Relaxed structures: InGa3P3Sb

One point defect at a time was put into InGa3P3Sb: In vacancy; Sb-on-In antisite; Ga interstitial. The perfect cell has 32 atoms. Its lattice was held, and the atoms relaxed.

InGa3P3Sb (Pmm2), relaxed in r2SCAN:
{"group": "Pmm2", "cell": {"a": 4.02, "b": 8.165, "c": 5.705}, "sites": [["Ga", "1a", 0, 0, 0.0095], ["Ga", "2h", 0.5, 0.2219, 0.5112], ["In", "1b", 0, 0.5, 0.9571], ["P", "1c", 0.5, 0, 0.2436], ["P", "2g", 0, 0.2246, 0.7427], ["Sb", "1d", 0.5, 0.5, 0.2821]]}

InGa3P3Sb (Pmm2), relaxed in PBEsol:
{"group": "Pmm2", "cell": {"a": 4.004, "b": 8.135, "c": 5.687}, "sites": [["Ga", "1a", 0, 0, 0.01], ["Ga", "2h", 0.5, 0.2215, 0.5114], ["In", "1b", 0, 0.5, 0.956], ["P", "1c", 0.5, 0, 0.2432], ["P", "2g", 0, 0.2246, 0.7427], ["Sb", "1d", 0.5, 0.5, 0.2825]]}

InGa3P3Sb (Pmm2), relaxed in r2SCAN+SOC:
{"group": "Pmm2", "cell": {"a": 4.019, "b": 8.164, "c": 5.705}, "sites": [["Ga", "1a", 0, 0, 0.0095], ["Ga", "2h", 0.5, 0.2219, 0.5112], ["In", "1b", 0, 0.5, 0.9571], ["P", "1c", 0.5, 0, 0.2436], ["P", "2g", 0, 0.2246, 0.7427], ["Sb", "1d", 0.5, 0.5, 0.2821]]}

A neutral In vacancy in InGa3P3Sb (Pmm2), 32-atom cell, relaxed in r2SCAN:
{"group": "Fmm2", "cell": {"a": 16.081, "b": 16.33, "c": 11.411}, "sites": [["Ga", "8b", 0.25, 0.25, 0.2453], ["Ga", "8c", 0, 0.2458, 0.2469], ["Ga", "16e", 0.121, 0.1404, 0.4911], ["Ga", "16e", 0.1221, 0.1362, 0.9944], ["In", "4a", 0, 0, 0.7638], ["In", "8d", 0.2354, 0, 0.2742], ["P", "8c", 0, 0.1313, 0.3722], ["P", "8c", 0, 0.1379, 0.8741], ["P", "16e", 0.1244, 0.2486, 0.1279], ["P", "16e", 0.2494, 0.1372, 0.3814], ["Sb", "8d", 0.0925, 0, 0.1212], ["Sb", "8d", 0.1351, 0, 0.6086]]}

A neutral In vacancy in InGa3P3Sb (Pmm2), 32-atom cell, relaxed in PBEsol:
{"group": "Fmm2", "cell": {"a": 16.017, "b": 16.27, "c": 11.374}, "sites": [["Ga", "8b", 0.25, 0.25, 0.2446], ["Ga", "8c", 0, 0.2457, 0.2476], ["Ga", "16e", 0.1202, 0.1406, 0.4899], ["Ga", "16e", 0.1222, 0.1357, 0.9953], ["In", "4a", 0, 0, 0.7639], ["In", "8d", 0.2362, 0, 0.2753], ["P", "8c", 0, 0.1283, 0.3686], ["P", "8c", 0, 0.1376, 0.8746], ["P", "16e", 0.1241, 0.2489, 0.1279], ["P", "16e", 0.2495, 0.1374, 0.3818], ["Sb", "8d", 0.0924, 0, 0.1241], ["Sb", "8d", 0.1353, 0, 0.6076]]}

A neutral Sb-on-In antisite in InGa3P3Sb (Pmm2), 32-atom cell, relaxed in r2SCAN:
{"group": "Fmm2", "cell": {"a": 16.081, "b": 16.33, "c": 11.411}, "sites": [["Ga", "8b", 0.25, 0.25, 0.2467], ["Ga", "8c", 0, 0.2414, 0.7421], ["Ga", "16e", 0.1228, 0.1392, 0.9957], ["Ga", "16e", 0.1249, 0.1422, 0.4908], ["In", "4a", 0, 0, 0.7659], ["In", "8d", 0.2472, 0, 0.7693], ["P", "8c", 0, 0.1328, 0.8777], ["P", "8c", 0, 0.1553, 0.3797], ["P", "16e", 0.1257, 0.2495, 0.6287], ["P", "16e", 0.248, 0.137, 0.8793], ["Sb", "4a", 0, 0, 0.2935], ["Sb", "8d", 0.1216, 0, 0.1154], ["Sb", "8d", 0.1245, 0, 0.6003]]}

A neutral Sb-on-In antisite in InGa3P3Sb (Pmm2), 32-atom cell, relaxed in PBEsol:
{"group": "Fmm2", "cell": {"a": 16.017, "b": 16.27, "c": 11.374}, "sites": [["Ga", "8b", 0.25, 0.25, 0.247], ["Ga", "8c", 0, 0.2413, 0.7406], ["Ga", "16e", 0.1226, 0.1392, 0.9958], ["Ga", "16e", 0.1251, 0.1424, 0.4905], ["In", "4a", 0, 0, 0.7668], ["In", "8d", 0.2472, 0, 0.7688], ["P", "8c", 0, 0.1333, 0.8774], ["P", "8c", 0, 0.1557, 0.38], ["P", "16e", 0.126, 0.2495, 0.6288], ["P", "16e", 0.2478, 0.1367, 0.8793], ["Sb", "4a", 0, 0, 0.2972], ["Sb", "8d", 0.1207, 0, 0.1159], ["Sb", "8d", 0.1241, 0, 0.5995]]}

A neutral Ga interstitial in InGa3P3Sb (Pmm2), 32-atom cell, relaxed in r2SCAN:
33
Lattice="-8.0403 0 -5.7053 8.0403 0 -5.7053 0 -8.1648 5.7053" pbc="T T T"
P 0.007 -1.832 -9.937
Ga -1.974 -1.821 -8.607
Ga 2.021 -1.781 -8.633
P -1.966 -0.032 -7.098
Ga 0.014 -0.046 -5.789
Ga -4.02 -0.05 -5.747
In -4.02 -4.087 -5.454
In -0.012 -4.088 -5.418
In 4.02 -3.901 -5.313
P 0.11 -6.372 -4.3
P -4.02 -1.856 -4.222
P -0.007 -1.832 -4.232
P 4.02 -1.697 -4.145
Ga -1.842 -6.407 -3.004
Ga 2.042 -6.364 -2.904
Ga -2.021 -1.781 -2.928
Ga 1.974 -1.821 -2.901
Sb -6.07 -4.064 -1.621
Sb -1.97 -4.064 -1.621
Sb 1.999 -4.093 -1.604
Sb 6.042 -4.093 -1.604
Ga -4.02 -5.991 -1.472
P 2.026 -8.164 -1.38
P 6.015 -8.164 -1.38
P 1.966 -0.032 -1.393
Ga 4.02 -8.133 -0.057
Ga -0.014 -0.046 -0.083
In 0.012 -4.088 0.288
P -0.11 -6.372 1.405
P -4.02 -6.319 1.476
P 4.02 -6.32 1.488
Ga 1.842 -6.407 2.701
Ga -2.042 -6.364 2.801

A neutral Ga interstitial in InGa3P3Sb (Pmm2), 32-atom cell, relaxed in PBEsol:
33
Lattice="-8.0084 0 -5.6868 8.0084 0 -5.6868 0 -8.135 5.6868" pbc="T T T"
P 0.007 -1.817 -9.905
Ga -1.968 -1.803 -8.579
Ga 2.006 -1.777 -8.596
P -6.031 -0.021 -7.068
P -1.978 -0.021 -7.068
Ga 0.01 -0.041 -5.781
Ga -4.004 -0.101 -5.701
In -4.004 -4.09 -5.441
In -0.017 -4.068 -5.389
In 4.004 -3.866 -5.305
P 0.113 -6.348 -4.293
P -4.004 -1.886 -4.185
P -0.007 -1.817 -4.219
P 4.004 -1.674 -4.129
Ga -1.836 -6.381 -3.002
Ga 2.04 -6.339 -2.909
Ga -2.006 -1.777 -2.909
Ga 1.968 -1.803 -2.892
Sb -6.054 -4.057 -1.614
Sb -1.954 -4.057 -1.614
Sb 1.987 -4.075 -1.607
Sb 6.022 -4.075 -1.607
P 2.018 -8.127 -1.378
P 5.99 -8.127 -1.378
Ga -4.004 -5.999 -1.434
Ga 4.004 -8.093 -0.063
Ga -0.01 -0.041 -0.095
In 0.017 -4.068 0.298
P -4.004 -6.294 1.441
P -0.113 -6.348 1.393
P 4.004 -6.3 1.493
Ga 1.836 -6.381 2.685
Ga -2.04 -6.339 2.778

A neutral Ga interstitial in InGa3P3Sb (Pmm2), 32-atom cell, relaxed in r2SCAN+SOC:
33
Lattice="-8.0377 0 -5.7051 8.0377 0 -5.7051 0 -8.1636 5.7051" pbc="T T T"
P 0.007 -1.831 -9.935
Ga -1.974 -1.823 -8.606
Ga 2.022 -1.78 -8.633
P -1.966 -0.033 -7.099
P 2.025 0 -7.083
P 6.013 0 -7.083
Ga 0.013 -0.046 -5.788
Ga -4.019 -0.043 -5.748
In -4.019 -4.085 -5.453
In -0.011 -4.088 -5.414
In 4.019 -3.902 -5.319
P 0.115 -6.372 -4.301
P -4.019 -1.853 -4.224
P -0.007 -1.831 -4.23
P 4.019 -1.702 -4.145
Ga -1.837 -6.407 -3.007
Ga 2.043 -6.363 -2.902
Ga -2.022 -1.78 -2.928
Ga 1.974 -1.823 -2.901
Sb -6.071 -4.064 -1.623
Sb -1.967 -4.064 -1.623
Sb 1.996 -4.093 -1.6
Sb 6.041 -4.093 -1.6
Ga -4.019 -5.989 -1.482
P 1.966 -0.033 -1.394
Ga 4.019 -8.132 -0.054
Ga -0.013 -0.046 -0.083
In 0.011 -4.088 0.291
P -0.115 -6.372 1.405
P -4.019 -6.313 1.477
P 4.019 -6.317 1.491
Ga 1.837 -6.407 2.698
Ga -2.043 -6.363 2.803
